Relaxed structures: MnGe2

In MnGe2, the spins of the Mn atoms were started parallel, alternating in sign from one plane of Mn to the next, or absent. The atoms, the lattice and the sizes of the moments relaxed in each state.

MnGe2 (P4/mmm), spins ferromagnetic, relaxed in PBEsol (VASP):
{"group": "P4/mmm", "cell": {"a": 2.847, "c": 5.35}, "sites": [["Ge", "2h", 0.5, 0.5, 0.2693], ["Mn", "1a", 0, 0, 0]]}

MnGe2 (P4/mmm), spins ferromagnetic, relaxed in LDA (GPAW):
{"group": "P4/mmm", "cell": {"a": 2.829, "c": 5.284}, "sites": [["Ge", "2h", 0.5, 0.5, 0.2679], ["Mn", "1a", 0, 0, 0]]}

MnGe2 (P4/mmm), spins ferromagnetic, relaxed in r2SCAN (GPAW) (doubtful):
{"group": "P4/mmm", "cell": {"a": 2.904, "c": 5.819}, "sites": [["Ge", "2h", 0.5, 0.5, 0.2841], ["Mn", "1a", 0, 0, 0]]}

MnGe2 (P4/mmm), spins alternating (001) planes, relaxed in PBEsol (VASP):
{"group": "P4/mmm", "cell": {"a": 2.846, "c": 5.351}, "sites": [["Ge", "2h", 0.5, 0.5, 0.2695], ["Mn", "1a", 0, 0, 0]]}

MnGe2 (P4/mmm), spins alternating (001) planes, relaxed in r2SCAN (GPAW):
{"group": "P4/mmm", "cell": {"a": 2.905, "c": 5.809}, "sites": [["Ge", "2h", 0.5, 0.5, 0.2827], ["Mn", "1a", 0, 0, 0]]}

MnGe2 (P4/mmm), spins alternating (100) planes, relaxed in PBEsol (VASP):
{"group": "P4/mmm", "cell": {"a": 2.851, "c": 5.32}, "sites": [["Ge", "2h", 0.5, 0.5, 0.268], ["Mn", "1a", 0, 0, 0]]}

MnGe2 (P4/mmm), spins alternating (110) planes, relaxed in PBEsol (VASP):
{"group": "P4/mmm", "cell": {"a": 2.852, "c": 5.318}, "sites": [["Ge", "2h", 0.5, 0.5, 0.2678], ["Mn", "1a", 0, 0, 0]]}

MnGe2 (P4/mmm), spins alternating (110) planes, relaxed in r2SCAN (GPAW):
{"group": "P4/mmm", "cell": {"a": 3.007, "c": 5.417}, "sites": [["Ge", "2h", 0.5, 0.5, 0.2695], ["Mn", "1a", 0, 0, 0]]}

MnGe2 (P4/mmm), no spin, relaxed in PBEsol (VASP):
{"group": "P4/mmm", "cell": {"a": 2.852, "c": 5.32}, "sites": [["Ge", "2h", 0.5, 0.5, 0.268], ["Mn", "1a", 0, 0, 0]]}

MnGe2 (P4/mmm), no spin, relaxed in LDA (GPAW):
{"group": "P4/mmm", "cell": {"a": 2.83, "c": 5.279}, "sites": [["Ge", "2h", 0.5, 0.5, 0.2677], ["Mn", "1a", 0, 0, 0]]}

MnGe2 (P4/mmm), no spin, relaxed in r2SCAN (GPAW):
{"group": "P4/mmm", "cell": {"a": 2.876, "c": 5.309}, "sites": [["Ge", "2h", 0.5, 0.5, 0.2669], ["Mn", "1a", 0, 0, 0]]}
